Relaxed structures: TaSe2

In TaSe2, one Ta atom in 16 (site 1 of 3) was replaced by Ru, Pd or Pt. All runs used one cell of 48 atoms, in which the atoms and the lattice relaxed.

Ru substituting for Ta (site 1 of 3) in TaSe2 (P-6m2), 1 in 16, relaxed in r2SCAN+D3(BJ) (doubtful: the cells may differ in a second way, such as a distortion that only some of them made, so their differences needn't come from the stated change):
{"group": "P-6m2", "cell": {"a": 6.882, "c": 25.699}, "sites": [["Ru", "1a", 0, 0, 0], ["Se", "2g", 0, 0, 0.4378], ["Se", "2h", "1/3", "2/3", 0.1862], ["Se", "2h", "1/3", "2/3", 0.3106], ["Se", "2i", "2/3", "1/3", 0.0646], ["Se", "6n", 0.1641, 0.3282, 0.063], ["Se", "6n", 0.33, 0.165, 0.1835], ["Se", "6n", 0.3305, 0.1652, 0.3142], ["Se", "6n", 0.5014, 0.0028, 0.4346], ["Ta", "1f", "2/3", "1/3", 0.5], ["Ta", "2g", 0, 0, 0.2488], ["Ta", "3j", 0.5006, 0.0013, 0], ["Ta", "3k", 0.174, 0.348, 0.5], ["Ta", "6n", 0.5075, 0.015, 0.2486]]}

Ru substituting for Ta (site 1 of 3) in TaSe2 (P-6m2), 1 in 16, relaxed in rVV10 (doubtful: the cells may differ in a second way, such as a distortion that only some of them made, so their differences needn't come from the stated change):
{"group": "P-6m2", "cell": {"a": 6.979, "c": 25.878}, "sites": [["Ru", "1a", 0, 0, 0], ["Se", "2g", 0, 0, 0.4347], ["Se", "2h", "1/3", "2/3", 0.1848], ["Se", "2h", "1/3", "2/3", 0.3123], ["Se", "2i", "2/3", "1/3", 0.0655], ["Se", "6n", 0.1645, 0.3289, 0.0639], ["Se", "6n", 0.3311, 0.1656, 0.183], ["Se", "6n", 0.3317, 0.1658, 0.315], ["Se", "6n", 0.5001, 0.0001, 0.4344], ["Ta", "1f", "2/3", "1/3", 0.5], ["Ta", "2g", 0, 0, 0.249], ["Ta", "3j", 0.5009, 0.0017, 0], ["Ta", "3k", 0.1674, 0.3348, 0.5], ["Ta", "6n", 0.5052, 0.0104, 0.2487]]}

Ru substituting for Ta (site 1 of 3) in TaSe2 (P-6m2), 1 in 16, relaxed in HSE06+D3(BJ) (doubtful: the cells may differ in a second way, such as a distortion that only some of them made, so their differences needn't come from the stated change):
{"group": "P-6m2", "cell": {"a": 6.772, "c": 24.555}, "sites": [["Ru", "1a", 0, 0, 0], ["Se", "2g", 0, 0, 0.4353], ["Se", "2h", "1/3", "2/3", 0.1831], ["Se", "2h", "1/3", "2/3", 0.3127], ["Se", "2i", "2/3", "1/3", 0.0677], ["Se", "6n", 0.1637, 0.3274, 0.0659], ["Se", "6n", 0.3287, 0.1644, 0.1799], ["Se", "6n", 0.3298, 0.1649, 0.3172], ["Se", "6n", 0.5017, 0.0035, 0.4313], ["Ta", "1f", "2/3", "1/3", 0.5], ["Ta", "2g", 0, 0, 0.2485], ["Ta", "3j", 0.5006, 0.0012, 0], ["Ta", "3k", 0.1747, 0.3494, 0.5], ["Ta", "6n", 0.5082, 0.0163, 0.248]]}

Pd substituting for Ta (site 1 of 3) in TaSe2 (P-6m2), 1 in 16, relaxed in r2SCAN+D3(BJ) (doubtful: the cells may differ in a second way, such as a distortion that only some of them made, so their differences needn't come from the stated change):
{"group": "P-6m2", "cell": {"a": 6.891, "c": 25.781}, "sites": [["Pd", "1a", 0, 0, 0], ["Se", "2g", 0, 0, 0.4382], ["Se", "2h", "1/3", "2/3", 0.1879], ["Se", "2h", "1/3", "2/3", 0.3116], ["Se", "2i", "2/3", "1/3", 0.0627], ["Se", "6n", 0.1699, 0.3398, 0.0653], ["Se", "6n", 0.3303, 0.1652, 0.1848], ["Se", "6n", 0.3304, 0.1652, 0.315], ["Se", "6n", 0.5015, 0.003, 0.4348], ["Ta", "1f", "2/3", "1/3", 0.5], ["Ta", "2g", 0, 0, 0.2499], ["Ta", "3j", 0.0144, 0.5072, 0], ["Ta", "3k", 0.1744, 0.3488, 0.5], ["Ta", "6n", 0.5076, 0.0152, 0.2497]]}

Pd substituting for Ta (site 1 of 3) in TaSe2 (P-6m2), 1 in 16, relaxed in rVV10 (doubtful: the cells may differ in a second way, such as a distortion that only some of them made, so their differences needn't come from the stated change):
{"group": "P-6m2", "cell": {"a": 6.987, "c": 25.934}, "sites": [["Pd", "1a", 0, 0, 0], ["Se", "2g", 0, 0, 0.4347], ["Se", "2h", "1/3", "2/3", 0.1846], ["Se", "2h", "1/3", "2/3", 0.3149], ["Se", "2i", "2/3", "1/3", 0.0636], ["Se", "6n", 0.1706, 0.3413, 0.0663], ["Se", "6n", 0.3332, 0.1666, 0.1845], ["Se", "6n", 0.3333, 0.1667, 0.3152], ["Se", "6n", 0.5, 0, 0.4346], ["Ta", "1f", "2/3", "1/3", 0.5], ["Ta", "2g", 0, 0, 0.2498], ["Ta", "3j", 0.0132, 0.5066, 0], ["Ta", "3k", 0.1667, 0.3334, 0.5], ["Ta", "6n", 0.5003, 0.0006, 0.2496]]}

Pd substituting for Ta (site 1 of 3) in TaSe2 (P-6m2), 1 in 16, relaxed in HSE06+D3(BJ) (doubtful: the cells may differ in a second way, such as a distortion that only some of them made, so their differences needn't come from the stated change):
{"group": "P-6m2", "cell": {"a": 6.786, "c": 24.573}, "sites": [["Pd", "1a", 0, 0, 0], ["Se", "2g", 0, 0, 0.4353], ["Se", "2h", "1/3", "2/3", 0.1838], ["Se", "2h", "1/3", "2/3", 0.3129], ["Se", "2i", "2/3", "1/3", 0.0658], ["Se", "6n", 0.1688, 0.3377, 0.0684], ["Se", "6n", 0.3292, 0.1646, 0.1807], ["Se", "6n", 0.33, 0.165, 0.3175], ["Se", "6n", 0.5017, 0.0033, 0.4314], ["Ta", "1f", "2/3", "1/3", 0.5], ["Ta", "2g", 0, 0, 0.2493], ["Ta", "3j", 0.0143, 0.5071, 0], ["Ta", "3k", 0.1745, 0.349, 0.5], ["Ta", "6n", 0.5084, 0.0169, 0.2486]]}

Pt substituting for Ta (site 1 of 3) in TaSe2 (P-6m2), 1 in 16, relaxed in r2SCAN+D3(BJ) (doubtful: the cells may differ in a second way, such as a distortion that only some of them made, so their differences needn't come from the stated change):
{"group": "P-6m2", "cell": {"a": 6.888, "c": 25.742}, "sites": [["Pt", "1a", 0, 0, 0], ["Se", "2g", 0, 0, 0.438], ["Se", "2h", "1/3", "2/3", 0.1874], ["Se", "2h", "1/3", "2/3", 0.3113], ["Se", "2i", "2/3", "1/3", 0.0631], ["Se", "6n", 0.1686, 0.3372, 0.0653], ["Se", "6n", 0.3302, 0.1651, 0.1846], ["Se", "6n", 0.3306, 0.1653, 0.315], ["Se", "6n", 0.5014, 0.0028, 0.4347], ["Ta", "1f", "2/3", "1/3", 0.5], ["Ta", "2g", 0, 0, 0.2499], ["Ta", "3j", 0.0128, 0.5064, 0], ["Ta", "3k", 0.1741, 0.3482, 0.5], ["Ta", "6n", 0.5077, 0.0155, 0.2495]]}

Pt substituting for Ta (site 1 of 3) in TaSe2 (P-6m2), 1 in 16, relaxed in HSE06+D3(BJ) (doubtful: the cells may differ in a second way, such as a distortion that only some of them made, so their differences needn't come from the stated change):
{"group": "P-6m2", "cell": {"a": 6.783, "c": 24.47}, "sites": [["Pt", "1a", 0, 0, 0], ["Se", "2g", 0, 0, 0.4352], ["Se", "2h", "1/3", "2/3", 0.1824], ["Se", "2h", "1/3", "2/3", 0.3121], ["Se", "2i", "2/3", "1/3", 0.0665], ["Se", "6n", 0.1675, 0.3351, 0.0686], ["Se", "6n", 0.329, 0.1645, 0.18], ["Se", "6n", 0.3304, 0.1652, 0.3173], ["Se", "6n", 0.5017, 0.0035, 0.4311], ["Ta", "1f", "2/3", "1/3", 0.5], ["Ta", "2g", 0, 0, 0.249], ["Ta", "3j", 0.012, 0.506, 0], ["Ta", "3k", 0.1749, 0.3498, 0.5], ["Ta", "6n", 0.5087, 0.0174, 0.248]]}
